Co2PtPdCuSi (P-4m2)

Co2PtPdCuSi was built from Co2PtNiSi2 (C222; itself made from Pt2Si by substitution) by replacing Ni by Pd, then making a 2 + 2 superlattice of Si and Cu (001) planes.

VASP relaxed the cell in PBEsol, with PBE PAW potentials (Si, Co, Cu, Pd, Pt), a 500 eV cutoff, Gaussian smearing of 0.1 eV. That geometry also served for r2SCAN (VASP). A copy was also relaxed with the machine-learned potential MACE-MPA-0.

Computing times, on virtual CPUs of a shared Intel Xeon server
Method | k-points | One run
PBEsol (VASP) | 7×7×3 | 2.9 min on 4 CPUs
r2SCAN (VASP) | 7×7×3 | 11 min on 4 CPUs
MACE-MPA-0 | n/a | under 1 s on 1 CPU
One run is the wall time to compute the 12-atom cell from scratch, at fixed geometry with those k-points, plus any analysis of its bands, orbitals and charges, which differs between methods.

The density of states is a broadened average over interpolated bands, and can be 20% or more from the value at the Fermi level itself. The spins were started parallel, and another order may lie lower.

Property | PBEsol | MACE-MPA-0 | r2SCAN
Formation energy (eV/atom) | 0.041 | 0.016 | n/a
Spin moment per atom (μB) | 0.41 | n/a | 0.50
Volume per atom (Å³) | 13.89 | 14.63 | n/a
Bulk modulus (GPa) | n/a | 136 | n/a
Density of states within 0.4 eV of E_F (states/eV per atom) | 1.02 | n/a | 0.66

It has no band gap in PBEsol, and the states at the Fermi level are mainly Co d.

At 0 K, MACE-MPA-0 finds it unstable, with imaginary vibration in a supercell of 48 atoms (down to 31i cm⁻¹). In PBEsol it is unstable against its elements.

The crystal is tetragonal (P-4m2). Its primitive cell in fractional coordinates:
a, b, c = 3.858, 3.858, 11.195 Å; α, β, γ = 90°, 90°, 90°
Cu 0 0.5 0.3723
Cu 0.5 0 0.6277
Si 0 0.5 0.8775
Si 0.5 0 0.1225
Co 0.5 0.5 0
Co 0.5 0.5 0.5
Co 0 0 0.2429
Co 0 0 0.7571
Pd 0 0 0
Pd 0 0 0.5
Pt 0.5 0.5 0.2409
Pt 0.5 0.5 0.7591